Relaxed structures: LaSe

In LaSe, every Se atom was replaced by N, P or S. Each began in the structure of LaSe, and the atoms and the lattice relaxed within its symmetry.

LaP (Fm-3m), held on the lattice of LaSe, relaxed in PBE (VASP):
{"group": "Fm-3m", "cell": {"a": 6.104}, "sites": [["La", "4a", 0, 0, 0], ["P", "4b", 0, 0, 0.5]]}
